Computed properties of Ni2AgAl2 (R-3m)

This crystal was built from Co2AgAl2 (R-3m; itself made from Al by substitution) by replacing Co by Ni.

VASP relaxed the cell in PBEsol, with PBE PAW potentials (Al, Ni, Ag), a 500 eV cutoff, Gaussian smearing of 0.1 eV. A copy was also relaxed with the machine-learned potential PET-OMat-S.

Computing times, on virtual CPUs of a shared server
Method | k-points | One run
PBEsol (VASP) | 16×16×16 | 2.5 min on 2 CPUs
PET-OMat-S | n/a | under 1 s on 1 CPU
One run is the wall time to compute the 5-atom cell from scratch, at fixed geometry with those k-points, plus any analysis of its bands, orbitals and charges, which differs between methods.

The properties listed below are for a state with no moment on Ni. The plasma energy is the unscreened one, from the bands' slopes on the Fermi surface, which was sampled on a fine grid of its own, and not on the k-mesh. It is not the plasmon's energy, which is shifted by transitions between bands. Among metals that have been measured, Drude fits to optical data mostly come within 10% of such values for simple and noble metals. They are up to about 40% lower for transition metals and their compounds, and lower still for strongly correlated ones. The mean over directions is a root mean square. The product ρλ of resistivity and mean free path follows from the Fermi surface alone, which was sampled on a fine grid of its own, and not on the k-mesh. It assumes one mean free path λ for all electrons, and gives neither ρ nor λ by itself. The smaller it is, the less resistivity a thin film's or wire's surfaces add. As a guide to real films it is rough: among metals that have been measured, fits to resistivity against thickness match it for some, and are larger for most, at times tenfold. The mean over directions is a harmonic one, and can be far from the value in any one direction: here the values in the basal plane and along c differ by a factor of up to 1.5.

{"space_group": "R-3m (No. 166, hexagonal axes)", "abc_angstrom": [2.754, 2.754, 30.585], "angles": [90, 90, 120], "sites": [["Al", "6c", 0, 0, 0.0909], ["Ni", "6c", 0, 0, 0.3021], ["Ag", "3b", 0, 0, 0.5]]}

At 0 K, PET-OMat-S finds no imaginary vibration in a supercell of 80 atoms.

Formation energy (eV/atom): PBEsol gives −0.136, PET-OMat-S gives −0.120
Volume per atom (Å³): PBEsol gives 13.39, PET-OMat-S gives 13.85
Drude plasma energy (mean over directions), in eV: PBEsol gives 5.14
Resistivity times mean free path, ρλ (mean over directions), in 10⁻¹⁶ Ω m²: PBEsol gives 10.1

It has no band gap in PBEsol, and the states at the Fermi level are mainly Ni d.